Relaxed structures: SiC

In SiC, one Si atom in 24 (site 2 of 3) was replaced by P or Sb. All runs used one cell of 48 atoms, in which the atoms and the lattice relaxed.

P substituting for Si (site 2 of 3) in SiC (P63mc), 1 in 24, spin-polarized, relaxed in PBE (VASP):
{"group": "P3m1", "cell": {"a": 6.184, "c": 15.141}, "sites": [["C", "1a", 0, 0, 0.4542], ["C", "1a", 0, 0, 0.7922], ["C", "1b", "1/3", "2/3", 0.2921], ["C", "1b", "1/3", "2/3", 0.9586], ["C", "1c", "2/3", "1/3", 0.1282], ["C", "1c", "2/3", "1/3", 0.6252], ["C", "3d", 0.0002, 0.5001, 0.7917], ["C", "3d", 0.166, 0.332, 0.6247], ["C", "3d", 0.1667, 0.3335, 0.1259], ["C", "3d", 0.3254, 0.1627, 0.2936], ["C", "3d", 0.3337, 0.1669, 0.9589], ["C", "3d", 0.5001, 0.0002, 0.4585], ["P", "1a", 0, 0, 0.3337], ["Si", "1a", 0, 0, 0.6672], ["Si", "1b", "1/3", "2/3", 0.1671], ["Si", "1b", "1/3", "2/3", 0.8331], ["Si", "1c", "2/3", "1/3", 0.0006], ["Si", "1c", "2/3", "1/3", 0.5002], ["Si", "3d", 0.0038, 0.5019, 0.3347], ["Si", "3d", 0.1666, 0.3333, 0.9999], ["Si", "3d", 0.1677, 0.3353, 0.4996], ["Si", "3d", 0.3311, 0.1656, 0.1667], ["Si", "3d", 0.334, 0.167, 0.8333], ["Si", "3d", 0.5001, 0.0002, 0.6667]]}

Sb substituting for Si (site 2 of 3) in SiC (P63mc), 1 in 24, spin-polarized, relaxed in PBE (VASP):
{"group": "P3m1", "cell": {"a": 6.232, "c": 15.27}, "sites": [["C", "1a", 0, 0, 0.4709], ["C", "1a", 0, 0, 0.7921], ["C", "1b", "1/3", "2/3", 0.2914], ["C", "1b", "1/3", "2/3", 0.9584], ["C", "1c", "2/3", "1/3", 0.1212], ["C", "1c", "2/3", "1/3", 0.6265], ["C", "3d", 0.1668, 0.3336, 0.1249], ["C", "3d", 0.1677, 0.3353, 0.6277], ["C", "3d", 0.3324, 0.1662, 0.9579], ["C", "3d", 0.3597, 0.1798, 0.2872], ["C", "3d", 0.5001, 0.0003, 0.793], ["C", "3d", 0.5003, 0.0005, 0.4588], ["Sb", "1a", 0, 0, 0.3341], ["Si", "1a", 0, 0, 0.6681], ["Si", "1b", "1/3", "2/3", 0.1661], ["Si", "1b", "1/3", "2/3", 0.8336], ["Si", "1c", "2/3", "1/3", 0.5015], ["Si", "1c", "2/3", "1/3", 0.997], ["Si", "3d", 0.0019, 0.5009, 0.3339], ["Si", "3d", 0.1667, 0.3335, 0.999], ["Si", "3d", 0.1696, 0.3392, 0.5039], ["Si", "3d", 0.3328, 0.1664, 0.8334], ["Si", "3d", 0.3372, 0.1686, 0.1626], ["Si", "3d", 0.5002, 0.0004, 0.6691]]}
